Relaxed structures: Cs4AuCuAs2

In Cs4AuCuAs2, every Cu atom was replaced by Li or Ag. Each began in the structure of Cs4AuCuAs2, and the atoms and the lattice relaxed within its symmetry.

Cs4AuCuAs2 (C2/m), relaxed in AM05 (VASP):
{"group": "C2/m", "cell": {"a": 7.773, "b": 11.167, "c": 6.546, "beta": 90.63}, "sites": [["As", "4i", 0.2269, 0, 0.2344], ["Au", "2c", 0, 0, 0.5], ["Cs", "8j", 0.1576, 0.332, 0.2508], ["Cu", "2a", 0, 0, 0]]}

Cs4AuCuAs2 (C2/m), relaxed in MS1 (VASP):
{"group": "C2/m", "cell": {"a": 7.847, "b": 11.312, "c": 6.681, "beta": 90.53}, "sites": [["As", "4i", 0.2207, 0, 0.2354], ["Au", "2c", 0, 0, 0.5], ["Cs", "8j", 0.1573, 0.3318, 0.2509], ["Cu", "2a", 0, 0, 0]]}

Cs4AuCuAs2 (C2/m), relaxed in r2SCAN+D3(BJ)-ATM (our DFT code):
{"group": "C2/m", "cell": {"a": 7.773, "b": 11.112, "c": 6.472, "beta": 90.94}, "sites": [["As", "4i", 0.2299, 0, 0.2337], ["Au", "2c", 0, 0, 0.5], ["Cs", "8j", 0.1538, 0.3308, 0.2519], ["Cu", "2a", 0, 0, 0]]}

Cs4AuCuAs2 (C2/m), relaxed in PBEsol+D3(BJ) (SIESTA):
{"group": "C2/m", "cell": {"a": 7.673, "b": 10.597, "c": 6.007, "beta": 91.27}, "sites": [["As", "4i", 0.2479, 0, 0.2339], ["Au", "2c", 0, 0, 0.5], ["Cs", "8j", 0.1488, 0.3272, 0.2527], ["Cu", "2a", 0, 0, 0]]}

Cs4AuLiAs2 (C2/m), relaxed in PBEsol (our DFT code):
{"group": "C2/m", "cell": {"a": 8.124, "b": 11.028, "c": 6.222, "beta": 90.33}, "sites": [["As", "4i", 0.2404, 0, 0.7514], ["Au", "2c", 0, 0, 0.5], ["Cs", "8j", 0.1462, 0.3311, 0.7452], ["Li", "2a", 0, 0, 0]]}

Cs4AuLiAs2 (C2/m), relaxed in AM05 (VASP):
{"group": "C2/m", "cell": {"a": 8.237, "b": 11.175, "c": 6.32, "beta": 90.43}, "sites": [["As", "4i", 0.2365, 0, 0.7496], ["Au", "2c", 0, 0, 0.5], ["Cs", "8j", 0.1475, 0.3316, 0.7451], ["Li", "2a", 0, 0, 0]]}

Cs4AuLiAs2 (C2/m), relaxed in PBEsol+D3(BJ) (SIESTA):
{"group": "C2/m", "cell": {"a": 7.966, "b": 10.643, "c": 5.997, "beta": 90.11}, "sites": [["As", "4i", 0.2488, 0.5, 0.2448], ["Au", "2c", 0, 0, 0.5], ["Cs", "8j", 0.1441, 0.3279, 0.746], ["Li", "2a", 0, 0, 0]]}

Cs4AuAgAs2 (C2/m), relaxed in PBEsol (our DFT code):
{"group": "C2/m", "cell": {"a": 7.944, "b": 10.973, "c": 6.4, "beta": 90.11}, "sites": [["Ag", "2a", 0, 0, 0], ["As", "4i", 0.2425, 0, 0.7482], ["Au", "2c", 0, 0, 0.5], ["Cs", "8j", 0.1505, 0.3296, 0.7482]]}

Cs4AuAgAs2 (C2/m), relaxed in AM05 (VASP):
{"group": "C2/m", "cell": {"a": 8.0, "b": 11.117, "c": 6.553, "beta": 90.08}, "sites": [["Ag", "2a", 0, 0, 0], ["As", "4i", 0.237, 0, 0.7478], ["Au", "2c", 0, 0, 0.5], ["Cs", "8j", 0.1524, 0.3302, 0.748]]}

Cs4AuAgAs2 (C2/m), relaxed in MS1 (VASP):
{"group": "C2/m", "cell": {"a": 8.048, "b": 11.256, "c": 6.728, "beta": 90.07}, "sites": [["Ag", "2a", 0, 0, 0], ["As", "4i", 0.2304, 0, 0.747], ["Au", "2c", 0, 0, 0.5], ["Cs", "8j", 0.1522, 0.3299, 0.7476]]}

Cs4AuAgAs2 (C2/m), relaxed in r2SCAN+D3(BJ)-ATM (our DFT code):
{"group": "C2/m", "cell": {"a": 8.006, "b": 11.064, "c": 6.48, "beta": 90.17}, "sites": [["Ag", "2a", 0, 0, 0], ["As", "4i", 0.241, 0, 0.7479], ["Au", "2c", 0, 0, 0.5], ["Cs", "8j", 0.1495, 0.3293, 0.7481]]}

Cs4AuAgAs2 (C2/m), relaxed in PBEsol+D3(BJ) (SIESTA):
{"group": "C2/m", "cell": {"a": 7.85, "b": 10.575, "c": 6.07, "beta": 90.12}, "sites": [["Ag", "2a", 0, 0, 0], ["As", "4i", 0.243, 0.5, 0.2503], ["Au", "2c", 0, 0, 0.5], ["Cs", "8j", 0.1467, 0.326, 0.7487]]}
